Relaxed structures: Co3Ru3Al5Ge

In Co3Ru3Al5Ge, every Ru atom was replaced by Mn, Ni or Ir. Each began in the structure of Co3Ru3Al5Ge, and the atoms and the lattice relaxed within its symmetry.

Co3Ru3Al5Ge (Cmm2), relaxed in r2SCAN (VASP):
{"group": "Cmm2", "cell": {"a": 4.138, "b": 12.419, "c": 5.773}, "sites": [["Al", "2b", 0, 0.5, 0.9924], ["Al", "4e", 0, 0.1668, 0.9947], ["Al", "4e", 0, 0.1708, 0.5051], ["Co", "2a", 0, 0, 0.7462], ["Co", "4e", 0, 0.3354, 0.7483], ["Ge", "2b", 0, 0.5, 0.5079], ["Ru", "2a", 0, 0, 0.2568], ["Ru", "4e", 0, 0.3355, 0.2502]]}

Co3Ru3Al5Ge (Cmm2), relaxed in PBEsol (VASP):
{"group": "Cmm2", "cell": {"a": 4.127, "b": 12.387, "c": 5.778}, "sites": [["Al", "2b", 0, 0.5, 0.9916], ["Al", "4e", 0, 0.1668, 0.9936], ["Al", "4e", 0, 0.1708, 0.5064], ["Co", "2a", 0, 0, 0.7455], ["Co", "4e", 0, 0.3357, 0.7483], ["Ge", "2b", 0, 0.5, 0.509], ["Ru", "2a", 0, 0, 0.257], ["Ru", "4e", 0, 0.3356, 0.2502]]}

Mn3Co3Al5Ge (Cmm2), spin-polarized, relaxed in PBEsol (VASP):
{"group": "Cmm2", "cell": {"a": 3.916, "b": 11.749, "c": 6.229}, "sites": [["Al", "2b", 0, 0.5, 0.9843], ["Al", "4e", 0, 0.1668, 0.9847], ["Al", "4e", 0, 0.1698, 0.5169], ["Co", "2a", 0, 0, 0.7434], ["Co", "4e", 0, 0.3354, 0.7484], ["Ge", "2b", 0, 0.5, 0.5139], ["Mn", "2a", 0, 0, 0.2548], ["Mn", "4e", 0, 0.3353, 0.2519]]}

Co3Ni3Al5Ge (Cmm2), spin-polarized, relaxed in PBEsol (VASP):
{"group": "Cmm2", "cell": {"a": 4.039, "b": 12.12, "c": 5.674}, "sites": [["Al", "2b", 0, 0.5, 0.0025], ["Al", "4e", 0, 0.1673, 0.0039], ["Al", "4e", 0, 0.1701, 0.4965], ["Co", "2a", 0, 0, 0.2558], ["Co", "4e", 0, 0.3357, 0.2515], ["Ge", "2b", 0, 0.5, 0.4949], ["Ni", "2a", 0, 0, 0.7455], ["Ni", "4e", 0, 0.3356, 0.7488]]}

Co3Ir3Al5Ge (Cmm2), spin-polarized, relaxed in PBEsol (VASP):
{"group": "Cmm2", "cell": {"a": 4.127, "b": 12.379, "c": 5.853}, "sites": [["Al", "2b", 0, 0.5, 0.9864], ["Al", "4e", 0, 0.167, 0.9828], ["Al", "4e", 0, 0.17, 0.5153], ["Co", "2a", 0, 0, 0.7447], ["Co", "4e", 0, 0.3356, 0.7478], ["Ge", "2b", 0, 0.5, 0.526], ["Ir", "2a", 0, 0, 0.2526], ["Ir", "4e", 0, 0.3345, 0.2492]]}

Co3Ni3Al5Ge (Cmm2), held on the lattice of Co3Ru3Al5Ge, spin-polarized, relaxed in r2SCAN (VASP):
{"group": "Cmm2", "cell": {"a": 4.138, "b": 12.419, "c": 5.773}, "sites": [["Al", "2b", 0, 0.5, 0.0041], ["Al", "4e", 0, 0.1673, 0.0055], ["Al", "4e", 0, 0.1706, 0.4951], ["Co", "2a", 0, 0, 0.2569], ["Co", "4e", 0, 0.3355, 0.2518], ["Ge", "2b", 0, 0.5, 0.4914], ["Ni", "2a", 0, 0, 0.7454], ["Ni", "4e", 0, 0.336, 0.7487]]}

Co3Ni3Al5Ge (Cmm2), held on the lattice of Co3Ru3Al5Ge, spin-polarized, relaxed in PBEsol (VASP):
{"group": "Cmm2", "cell": {"a": 4.127, "b": 12.387, "c": 5.778}, "sites": [["Al", "2b", 0, 0.5, 0.9969], ["Al", "4e", 0, 0.1673, 0.9955], ["Al", "4e", 0, 0.1706, 0.5039], ["Co", "2a", 0, 0, 0.7425], ["Co", "4e", 0, 0.3361, 0.7481], ["Ge", "2b", 0, 0.5, 0.5067], ["Ni", "2a", 0, 0, 0.2557], ["Ni", "4e", 0, 0.3366, 0.2516]]}
